Trigonal TlCrVI6 from first principles

The starting structure is a calculated one from the Alexandria database (agm005099996).

Method
PBEsol: plane-wave DFT (our DFT code), gave the structure
HSE06: hybrid DFT (VASP), at the PBEsol geometry
LDA+U+SOC: plane-wave DFT (VASP; U = 4 eV on V d, U = 3.5 eV on Cr d), at the PBEsol geometry

Computing times, on virtual CPUs of a shared AMD EPYC server
Method | k-points | One run
PBEsol (our DFT code) | 4×4×4 | 74 s on 1 CPU
LDA+U+SOC (VASP) | 4×4×4 | not given
r2SCAN (GPAW) | 4×4×4 | not given
TASK (VASP) | 4×4×4 | not given
HISS (our DFT code) | 2×2×2 | 68 s on 2 CPUs
HSE06 (VASP) | 2×2×2 | not given
One run is the wall time to compute the 9-atom cell from scratch, at fixed geometry with those k-points, plus any analysis of its bands, orbitals and charges, which differs between methods. Semilocal runs correct the energies, forces and stresses of HISS (our DFT code) and HSE06 (VASP) for a coarse k-mesh, and a single run's time leaves them out.

The formation energy's elemental references include the I2 molecule. The HSE06 k-mesh is coarse, which can put its gap about 0.1 eV off. Bulk TlCrVI6 was computed with parallel spins. At its relaxed geometry under PBEsol, the lower of two antiparallel starts ends within 15 meV per magnetic atom, so the true order is left open.

Structure
The crystal is trigonal (P312). Its primitive cell in fractional coordinates:
a, b, c = 7.098, 7.098, 7.474 Å; α, β, γ = 90°, 90°, 120°
V 0.6667 0.3333 0.5
Cr 0.3333 0.6667 0.5
I 0.0034 0.3678 0.7078
I 0.6322 0.6356 0.7078
I 0.3644 0.9966 0.7078
I 0.6322 0.9966 0.2922
I 0.3644 0.3678 0.2922
I 0.0034 0.6356 0.2922
Tl 0 0 0

Stability
At 0 K, PBEsol finds no imaginary vibration at the zone centre.

Properties
Band gap (eV): PBEsol gives 0.12, HSE06 gives 1.28, LDA+U+SOC gives 0.56
Formation energy (eV/atom): PBEsol gives −0.631
Spin moment per atom (μB): PBEsol gives 0.67, HSE06 gives 0.67, LDA+U+SOC gives 0.67
Volume per atom (Å³): PBEsol gives 36.23

The PBEsol gap is so narrow that the bands may be crossed or inverted. The hybrid HISS in our DFT code disagrees on the band gap, giving 1.80 eV. The machine-learned potential MACE-MPA-0 disagrees on the volume per atom, giving 40.01 Å³. PBEsol+DMFT in the program w2dynamics has no result, as it moved more charge than its fixed density allows.